Crystal record: RuTi4Al5 (P4/mmm)

This crystal was modelled from IrCo4Al5 (P4/mmm) by replacing Co by Ti, then replacing Ir by Ru.

How was it computed?
Structure relaxed by r2SCAN in a DFT program. Relaxed separately: the hybrid HSE06 and PBEsol.

Computing times, on virtual CPUs of a shared AMD EPYC server
Method | k-points | One run
r2SCAN | 11×11×2 | 38 s on 1 CPU
PBEsol | 11×11×2 | 27 s on 1 CPU
r2SCAN+SOC | 11×11×2 | 78 s on 1 CPU
HSE06 | 10×10×2 | 57 s on 4 CPUs
One run is the wall time to compute the 10-atom cell from scratch, at fixed geometry with those k-points, plus any analysis of its bands, orbitals and charges, which differs between methods.

HSE06 tends to make a metal's bands too wide and its moments too large, so a GGA is often nearer to measurement. The density of states is a broadened average over interpolated bands, and can be 20% or more from the value at the Fermi level itself.

Where are the atoms?
The crystal is tetragonal (P4/mmm). Its primitive cell in JSON:
{"lattice_angstrom": [[2.8956, 0.0, 0.0], [0.0, 2.8956, 0.0], [0.0, 0.0, 18.6653]], "species": ["Al", "Al", "Al", "Al", "Al", "Ti", "Ti", "Ti", "Ti", "Ru"], "fractional": [[0.5, 0.5, 0.5], [0.5, 0.5, 0.0783], [0.5, 0.5, 0.9217], [0.5, 0.5, 0.289], [0.5, 0.5, 0.711], [0.0, 0.0, 0.1848], [0.0, 0.0, 0.8152], [0.0, 0.0, 0.3944], [0.0, 0.0, 0.6056], [0.0, 0.0, 0.0]]}

What does the calculation predict?
Property | r2SCAN | HSE06 | PBEsol
Formation energy (eV/atom) | −0.492 | −0.515 | −0.440
Volume per atom (Å³) | 15.65 | 15.61 | 15.40
Bulk modulus (GPa) | 129 | 130 | 128
Density of states at E_F (states/eV per atom) | 0.76 | 0.53 | 0.84
Shear modulus (GPa) | 78 | 80 | 74
Debye temperature from elasticity (K) | 548 | 555 | 533

It has no band gap in r2SCAN, and the states at the Fermi level are mainly Ti d. It has none in HSE06 either.

What is known of its stability?
At 0 K, PBEsol finds no imaginary vibration at the zone centre.